Relaxed structures: GaB3N3As

Hydrostatic pressure was applied to GaB3N3As. The atoms and the lattice relaxed at each pressure.

GaB3N3As (Cm), relaxed in rev-vdW-DF2 (VASP):
{"group": "Cm", "cell": {"a": 14.106, "b": 2.851, "c": 5.093, "beta": 108.45}, "sites": [["As", "2a", 0.0274, 0, 0.7143], ["B", "2a", 0.2542, 0.5, 0.3936], ["B", "2a", 0.4891, 0.5, 0.0567], ["B", "2a", 0.4897, 0, 0.4614], ["Ga", "2a", 0.2432, 0, 0.8869], ["N", "2a", 0.2523, 0, 0.5271], ["N", "2a", 0.2591, 0.5, 0.1183], ["N", "2a", 0.485, 0, 0.175]]}

GaB3N3As (Cm), at 2 GPa, relaxed in rev-vdW-DF2 (VASP):
{"group": "Cm", "cell": {"a": 13.609, "b": 2.843, "c": 5.088, "beta": 109.67}, "sites": [["As", "2a", 0.026, 0, 0.7165], ["B", "2a", 0.2548, 0.5, 0.3911], ["B", "2a", 0.4876, 0, 0.4617], ["B", "2a", 0.4898, 0.5, 0.061], ["Ga", "2a", 0.2421, 0, 0.8832], ["N", "2a", 0.2523, 0, 0.5239], ["N", "2a", 0.2618, 0.5, 0.1181], ["N", "2a", 0.4857, 0, 0.1779]]}

GaB3N3As (Cm), at 3 GPa, relaxed in rev-vdW-DF2 (VASP):
{"group": "Cm", "cell": {"a": 13.409, "b": 2.839, "c": 5.086, "beta": 110.02}, "sites": [["As", "2a", 0.0249, 0, 0.7164], ["B", "2a", 0.2552, 0.5, 0.3906], ["B", "2a", 0.4868, 0, 0.4614], ["B", "2a", 0.4901, 0.5, 0.0624], ["Ga", "2a", 0.242, 0, 0.8822], ["N", "2a", 0.2524, 0, 0.5232], ["N", "2a", 0.2626, 0.5, 0.1183], ["N", "2a", 0.4861, 0, 0.1789]]}

GaB3N3As (Cm), at 4 GPa, relaxed in rev-vdW-DF2 (VASP):
{"group": "Cm", "cell": {"a": 13.277, "b": 2.835, "c": 5.083, "beta": 110.72}, "sites": [["As", "2a", 0.4757, 0.5, 0.2829], ["B", "2a", 0.0094, 0, 0.9361], ["B", "2a", 0.0142, 0.5, 0.539], ["B", "2a", 0.2448, 0, 0.6101], ["Ga", "2a", 0.2582, 0.5, 0.1191], ["N", "2a", 0.0135, 0.5, 0.8204], ["N", "2a", 0.2364, 0, 0.8813], ["N", "2a", 0.2477, 0.5, 0.4779]]}
